Orthorhombic WPtRhCo from first principles

WPtRhCo was modelled from WRh2Co (Ama2) by making a 1 + 1 superlattice of Rh and Pt (001) planes ({11-20} on the underlying hexagonal axes).

The geometry is from r2SCAN (our DFT code, 500 eV cutoff) under symmetry constraints. Single-point runs followed with the hybrid HSE06 (our DFT code).

Computing times, on virtual CPUs of a shared AMD EPYC server
Method | k-points | One run
r2SCAN (our DFT code) | 9×8×8 | 2.3 min on 2 CPUs
r2SCAN (VASP) | 9×8×8 | not given
r2SCAN+rVV10 (our DFT code) | 9×8×8 | 87 s on 2 CPUs
HSE06 (our DFT code) | 9×8×8 | 2 min on 16 CPUs
HISS (our DFT code) | 9×8×8 | 2.6 min on 16 CPUs
PBEsol+DMFT (w2dynamics) | 8×8×8 | not given
One run is the wall time to compute the 8-atom cell from scratch, at fixed geometry with those k-points, plus any analysis of its bands, orbitals and charges, which differs between methods. DMFT's k-points and times are for primitive cells, which can have fewer atoms, and one run covers its bands and all the iterations of its loop.

r2SCAN tends to overstate a metal's moments. HSE06 tends to make a metal's bands too wide and its moments too large, so a GGA is often nearer to measurement. The density of states is a broadened average over interpolated bands, and can be 20% or more from the value at the Fermi level itself. Bulk WPtRhCo (1 + 1 superlattice) was computed with parallel spins. At its relaxed geometry under PBEsol, one antiparallel start ends within 15 meV per magnetic atom, so the true order is left open. That test may not hold for r2SCAN, which finds much larger moments.

data_WPtRhCo
_symmetry_space_group_name_H-M 'Ama2'
_symmetry_Int_Tables_number 40
_cell_length_a 4.373
_cell_length_b 9.316
_cell_length_c 5.415
_cell_angle_alpha 90
_cell_angle_beta 90
_cell_angle_gamma 90
loop_
_atom_site_label
_atom_site_fract_x
_atom_site_fract_y
_atom_site_fract_z
Co1 0.25 0.0783 0.2363
Pt1 0.75 0.1658 0.4843
Rh1 0.25 0.0845 0.7476
W1 0.25 0.3408 0.4944

Property | Method and value
Formation energy (eV/atom) | r2SCAN gives −0.171
Spin moment per atom (μB) | r2SCAN gives 0.36, HSE06 gives 0.42
Volume per atom (Å³) | r2SCAN gives 13.79
Density of states within 0.4 eV of E_F (states/eV per atom) | r2SCAN gives 0.66, HSE06 gives 0.47

It has no band gap in r2SCAN, and the states at the Fermi level are mainly W d, Rh d and Co d. It has none in HSE06 or HISS either. PBEsol in our DFT code disagrees on the spin moment per atom, giving 0.10 μB. Rev-vdW-DF2 in the program VASP disagrees on the density of states within 0.4 eV of E_F, giving 0.87 states/eV per atom. Local-orbital PBEsol in the program CP2K has no result, as it didn't converge within the allowed steps. Dynamical mean-field theory (PBEsol+DMFT in w2dynamics; U = 7.3 eV and J = 0.88 eV on Co d; U = 4.5 eV and J = 0.67 eV on Rh d) describes the paramagnet at 600 K. Such results depend on U and J. The paramagnet is a Fermi liquid. It has a mass enhancement of 1.4 and no large unscreened d moment.

At 0 K, the machine-learned potential SevenNet-0 finds no imaginary vibration in a supercell of 64 atoms.